Computed properties of BaSrSi (F-43m)

The starting structure is a calculated one from the Open Quantum Materials Database.

How was it computed?
r2SCAN: meta-GGA DFT (VASP), gave the structure
HSE06: hybrid DFT (VASP), at the r2SCAN geometry

Computing times, on virtual CPUs of a shared Intel Xeon server
Method | k-points | One run
r2SCAN (VASP) | 7×7×7 | not given
GLLB-SC (GPAW) | 7×7×7 | 61 s on 1 CPU
TASK (VASP) | 7×7×7 | not given
M05-2X (VASP) | 4×4×4 | not given
HSE06 (VASP) | 4×4×4 | not given
RPA@r2SCAN (VASP) | n/a | not given
One run is the wall time to compute the 3-atom cell from scratch, at fixed geometry with those k-points, plus any analysis of its bands, orbitals and charges, which differs between methods. The RPA's time for a cell covers about twenty starts of its program, on the primitive cell and several k-meshes, which count as one run.

A mobility here is the drift mobility that phonons alone allow, with no impurities, defects or alloy disorder; a Hall mobility can be 0.6 to 2 times that. It is from the Boltzmann equation at the r2SCAN geometry, with bands fitted to a separate HSE06 run and spin–orbit coupling added. The phonons and couplings are PBEsol's, as the program for them takes no meta-GGA. The phonons are adjusted to match the speeds of sound and zone-centre vibrations of r2SCAN (VASP), and PBEsol's permittivity is lowered by a rule tuned to measured ones. In tests with r2SCAN the mobility was 0.7 to 1.2 times the highest measured one for the purest crystals (Si, Ge, GaAs and InP). Across 33 crystals this ratio was typically 1.3, as it was with PBEsol, and between 0.8 and 5 in four cases out of five. A change of under about 10% can be numerical.

Where are the atoms?
The crystal is cubic, F-43m (No. 216), with a = 7.838 Å. Its sites are Si 4c (1/4, 1/4, 1/4); Sr 4b (0, 0, 1/2); Ba 4a (0, 0, 0).

What does the calculation predict?
Property | r2SCAN | HSE06
Band gap (eV) | 0.35 | 0.60
Formation energy (eV/atom) | −0.421 | n/a
Volume per atom (Å³) | 40.13 | n/a
Electron mobility at 300 K (mean over directions), in cm²/(V s) | 19.2 | n/a

In r2SCAN the gap is direct; the valence edge is mainly Si p; the conduction edge is mainly Sr d and Ba d. M05-2X typically makes a semiconductor's gap 2.1 eV too wide. The hybrid M05-2X in the program VASP disagrees on the band gap, giving 2.16 eV. LDA in the program GPAW disagrees on the band gap, giving 0.02 eV.

What is known of its stability?
At 0 K, r2SCAN finds no imaginary vibration at the zone centre. The RPA's numerical error is about 5 meV per atom in a crystal with a clear gap and 15 in one without, or at times three times that, so it doesn't resolve smaller differences. In RPA@r2SCAN (VASP), at the r2SCAN geometry, this crystal's formation energy from the elements is −0.379 eV/atom.